Relaxed structures: Sb4SeTe5

The amount of Si in Sb4SeTe5 was varied, by putting it in place of one Sb atom (next to 2 Se and 4 Te) in cells of 20 and 10 atoms. In each cell the atoms and the lattice relaxed.

Sb4SeTe5 (P2/m), relaxed in rev-vdW-DF2 (VASP):
{"group": "P2/m", "cell": {"a": 7.388, "b": 4.271, "c": 10.371, "beta": 103.52}, "sites": [["Sb", "2m", 0.3905, 0, 0.1925], ["Sb", "2n", 0.0976, 0.5, 0.818], ["Se", "1a", 0, 0, 0], ["Te", "1e", 0.5, 0.5, 0], ["Te", "2m", 0.2135, 0, 0.6477], ["Te", "2n", 0.2858, 0.5, 0.3673]]}

Sb4SeTe5 (P2/m), relaxed in LDA (CP2K):
{"group": "P2/m", "cell": {"a": 7.312, "b": 4.227, "c": 10.158, "beta": 103.67}, "sites": [["Sb", "2m", 0.3903, 0, 0.193], ["Sb", "2n", 0.0974, 0.5, 0.8176], ["Se", "1a", 0, 0, 0], ["Te", "1e", 0.5, 0.5, 0], ["Te", "2m", 0.2128, 0, 0.6457], ["Te", "2n", 0.2863, 0.5, 0.3693]]}

Si substituting for Sb (next to 2 Se and 4 Te) in Sb4SeTe5 (P2/m), 12.5% Si, relaxed in rev-vdW-DF2 (VASP):
20
Lattice="-7.2669 4.2125 0.0337 7.2669 4.2125 -0.0337 2.4702 4.2125 -10.083" pbc="T T T"
Te 6.104 6.319 -10.075
Sb 1.302 6.319 -8.419
Sb 1.328 10.531 -8.19
Sb -2.43 8.425 -8.073
Sb 4.837 8.425 -8.106
Te 0.089 4.234 -6.501
Te 0.089 8.403 -6.501
Te 3.607 6.319 -6.383
Te -3.567 6.319 -6.244
Te 6.052 6.319 -3.773
Te -1.041 6.319 -3.613
Te 2.341 4.318 -3.528
Te 2.341 8.32 -3.528
Si 1.231 6.319 -2.005
Sb -2.348 4.197 -1.913
Sb 4.919 4.228 -1.947
Sb 1.131 2.106 -1.845
Te 3.496 6.319 -0.085
Se 0.009 4.23 -0.027
Se 0.009 8.407 -0.027

Si substituting for Sb (next to 2 Se and 4 Te) in Sb4SeTe5 (P2/m), 12.5% Si, relaxed in LDA (CP2K):
20
Lattice="-7.2019 4.1646 -0.0073 7.2019 4.1646 0.0073 2.3924 4.1646 -9.848" pbc="T T T"
Te 5.986 6.247 -9.833
Sb 1.231 6.247 -8.182
Sb 1.279 10.411 -8.062
Sb -2.468 8.317 -7.926
Sb 4.734 8.341 -7.919
Te 0.034 4.189 -6.369
Te 0.034 8.305 -6.369
Te 3.536 6.247 -6.211
Te -3.631 6.247 -6.121
Te 6.01 6.247 -3.688
Te -0.984 6.247 -3.527
Te 2.298 4.308 -3.407
Te 2.298 8.185 -3.407
Sb -2.341 4.156 -1.911
Sb 4.861 4.173 -1.904
Sb 1.131 2.082 -1.832
Si 1.139 6.247 -1.762
Se 0.046 4.263 -0.07
Te 3.497 6.247 -0.053
Se 0.046 8.231 -0.07

Si substituting for Sb (next to 2 Se and 4 Te) in Sb4SeTe5 (P2/m), 25% Si, relaxed in rev-vdW-DF2 (VASP):
10
Lattice="0 -4.1479 0 -7.1876 0 0.0284 2.4349 0 -10.0688" pbc="T T T"
Sb 1.29 -2.074 -8.385
Sb -2.415 0 -8.02
Te 0.106 0 -6.52
Te -3.63 -2.074 -6.252
Te -1.022 -2.074 -3.628
Te -4.94 0 -3.4
Si -6.029 -2.074 -1.912
Sb -2.311 0 -1.897
Se -7.127 0 -0.081
Te -3.715 -2.074 -0.024

Si substituting for Sb (next to 2 Se and 4 Te) in Sb4SeTe5 (P2/m), 25% Si, relaxed in LDA (CP2K):
10
Lattice="0 -4.1061 0 -7.1177 0 0.0066 2.3815 0 -9.8347" pbc="T T T"
Sb 1.253 -2.053 -8.192
Sb -2.429 0 -7.867
Te 0.083 0 -6.386
Te -3.625 -2.053 -6.108
Te -0.984 -2.053 -3.553
Te -4.918 0 -3.316
Sb -2.312 0 -1.892
Si -5.993 -2.053 -1.808
Se -7.019 0 -0.145
Te -3.677 -2.053 -0.036
